TaWSi2C4 (I-4)

TaWSi2C4 was derived from WSiC2 (I-42d; itself made from SiC by substitution) by making a 1 + 1 superlattice of W and Ta (001) planes (on the ordered crystal's own axes).

Method
We optimised the atoms and lattice with plane-wave PBEsol, keeping the symmetry. For comparison we relaxed it with the machine-learned potential PET-OMAD-S.

Computing times, on virtual CPUs of a shared Intel Xeon (Granite Rapids) server
Method | k-points | One run
PBEsol | 9×9×9 | 67 s on 1 CPU
r2SCAN+SOC | 9×9×9 | 5 min on 2 CPUs
PET-OMAD-S | n/a | under 1 s on 1 CPU
One run is the wall time to compute the 8-atom cell from scratch, at fixed geometry with those k-points, plus any analysis of its bands, orbitals and charges, which differs between methods.

The density of states is a broadened average over interpolated bands, and can be 20% or more from the value at the Fermi level itself. The formation energy's elemental references include diamond-cubic C.

Structure
data_TaWSi2C4
_symmetry_space_group_name_H-M 'I-4'
_symmetry_Int_Tables_number 82
_cell_length_a 4.649
_cell_length_b 4.649
_cell_length_c 8.748
_cell_angle_alpha 90
_cell_angle_beta 90
_cell_angle_gamma 90
loop_
_atom_site_label
_atom_site_fract_x
_atom_site_fract_y
_atom_site_fract_z
C1 0.256 0.2194 0.1217
Si1 0.5 0 0.25
Si2 0 0 0
Ta1 0 0.5 0.25
W1 0 0 0.5

Properties
Method | Formation energy (eV/atom) | Volume per atom (Å³) | Bulk modulus (GPa) | Density of states within 0.4 eV of E_F (states/eV per atom)
PBEsol | 0.301 | 11.82 | n/a | 0.55
PET-OMAD-S | 0.283 | 11.84 | 213 | n/a

It has no band gap in PBEsol, and the states at the Fermi level are mainly W d and Ta d.

Stability
At 0 K, PET-OMAD-S finds no imaginary vibration in a supercell of 64 atoms. In PBEsol it is unstable against its elements.